NbMo2Al (P4/mmm)

This crystal was derived from NbRu2Al (P4/mmm; itself made from RuAl by substitution) by replacing Ru by Mo.

PBEsol: plane-wave DFT, gave the structure
SevenNet-0: machine-learned potential, relaxed for itself

Computing times, on virtual CPUs of a shared Intel Xeon (Granite Rapids) server
Method | k-points | One run
PBEsol | 12×12×6 | 24 s on 1 CPU
r2SCAN | 12×12×6 | 46 s on 1 CPU
SevenNet-0 | n/a | under 1 s on 1 CPU
One run is the wall time to compute the 4-atom cell from scratch, at fixed geometry with those k-points, plus any analysis of its bands, orbitals and charges, which differs between methods.

PBEsol: This metal's phonons change too much with the k-mesh or smearing to give. The plasma energy is the unscreened one, from the bands' slopes on the Fermi surface, which was sampled on a fine grid of its own, and not on the k-mesh. It is not the plasmon's energy, which is shifted by transitions between bands. Among metals that have been measured, Drude fits to optical data mostly come within 10% of such values for simple and noble metals. They are up to about 40% lower for transition metals and their compounds, and lower still for strongly correlated ones. The mean over directions is a root mean square, and can be far from the value in any one direction: here the values in the basal plane and along c differ by a factor of up to 1.9. The resistivity is only the part that phonons cause in a perfect, ordered crystal, by the Boltzmann equation with harmonic phonons and no thermal expansion. In tests, half of 39 compounds measured 1.2 to 2 times PBEsol's, in part from their defects. A third measured more, carbides often several times as much, and a few somewhat less. With a mean free path under about 3 nm a real metal's resistivity begins to saturate. That is left out, and may be why PBEsol puts titanium's and vanadium's about 25% high. The mean over directions is the inverse of the mean conductivity, and is near a polycrystal's value.

The crystal is tetragonal (P4/mmm). Its primitive cell in POSCAR format:
NbMo2Al
1.0
3.3223 0 0
0 3.3223 0
0 0 5.7182
Al Nb Mo
1 1 2
Direct
0 0 0.5
0 0 0
0.5 0.5 0.2679
0.5 0.5 0.7321

Property | PBEsol | SevenNet-0
Formation energy (eV/atom) | −0.052 | −0.206
Volume per atom (Å³) | 15.78 | 16.41
Resistivity from phonons at 300 K (mean over directions), in μΩ cm | 51.4 | n/a
Drude plasma energy (mean over directions), in eV | 4.82 | n/a

It has no band gap in PBEsol, and the states at the Fermi level are mainly Mo d. r2SCAN in a DFT program disagrees on the resistivity from phonons at 300 K (mean over directions), giving 35.1 μΩ cm.

At 0 K, PBEsol finds no imaginary vibration in a supercell of 72 atoms, though SevenNet-0 finds it unstable, with imaginary vibration in a supercell of 16 atoms (down to 85i cm⁻¹).